Relaxed structures: Nb2TiMo

A uniaxial stress strained Nb2TiMo along [001]. Positive strain is tensile. The atoms and the rest of the lattice relaxed, so that the only stress is the imposed one.

Nb2TiMo (P4/mmm), -0.5% uniaxial strain along [001], relaxed in r2SCAN (VASP):
{"group": "P4/mmm", "cell": {"a": 3.218, "c": 6.594}, "sites": [["Mo", "1d", 0.5, 0.5, 0.5], ["Nb", "2g", 0, 0, 0.2629], ["Ti", "1c", 0.5, 0.5, 0]]}

Nb2TiMo (P4/mmm), -0.5% uniaxial strain along [001], relaxed in PBEsol (VASP):
{"group": "P4/mmm", "cell": {"a": 3.193, "c": 6.487}, "sites": [["Mo", "1d", 0.5, 0.5, 0.5], ["Nb", "2g", 0, 0, 0.2598], ["Ti", "1c", 0.5, 0.5, 0]]}

Nb2TiMo (P4/mmm), +0.5% uniaxial strain along [001], relaxed in r2SCAN (VASP):
{"group": "P4/mmm", "cell": {"a": 3.209, "c": 6.661}, "sites": [["Mo", "1d", 0.5, 0.5, 0.5], ["Nb", "2g", 0, 0, 0.2639], ["Ti", "1c", 0.5, 0.5, 0]]}

Nb2TiMo (P4/mmm), +0.5% uniaxial strain along [001], relaxed in PBEsol (VASP):
{"group": "P4/mmm", "cell": {"a": 3.183, "c": 6.552}, "sites": [["Mo", "1d", 0.5, 0.5, 0.5], ["Nb", "2g", 0, 0, 0.2608], ["Ti", "1c", 0.5, 0.5, 0]]}

Nb2TiMo (P4/mmm), +1% uniaxial strain along [001], relaxed in r2SCAN (VASP):
{"group": "P4/mmm", "cell": {"a": 3.204, "c": 6.694}, "sites": [["Mo", "1d", 0.5, 0.5, 0.5], ["Nb", "2g", 0, 0, 0.2645], ["Ti", "1c", 0.5, 0.5, 0]]}

Nb2TiMo (P4/mmm), +1% uniaxial strain along [001], relaxed in PBEsol (VASP):
{"group": "P4/mmm", "cell": {"a": 3.179, "c": 6.585}, "sites": [["Mo", "1d", 0.5, 0.5, 0.5], ["Nb", "2g", 0, 0, 0.2613], ["Ti", "1c", 0.5, 0.5, 0]]}

Nb2TiMo (P4/mmm), +1% uniaxial strain along [001], relaxed in LDA (GPAW):
{"group": "P4/mmm", "cell": {"a": 3.154, "c": 6.512}, "sites": [["Mo", "1d", 0.5, 0.5, 0.5], ["Nb", "2g", 0, 0, 0.2604], ["Ti", "1c", 0.5, 0.5, 0]]}

Nb2TiMo (P4/mmm), +1% uniaxial strain along [001], other dimensions held, relaxed in r2SCAN (VASP):
{"group": "P4/mmm", "cell": {"a": 3.214, "c": 6.694}, "sites": [["Mo", "1d", 0.5, 0.5, 0.5], ["Nb", "2g", 0, 0, 0.2646], ["Ti", "1c", 0.5, 0.5, 0]]}

Nb2TiMo (P4/mmm), +1% uniaxial strain along [001], other dimensions held, relaxed in PBEsol (VASP):
{"group": "P4/mmm", "cell": {"a": 3.188, "c": 6.585}, "sites": [["Mo", "1d", 0.5, 0.5, 0.5], ["Nb", "2g", 0, 0, 0.2615], ["Ti", "1c", 0.5, 0.5, 0]]}
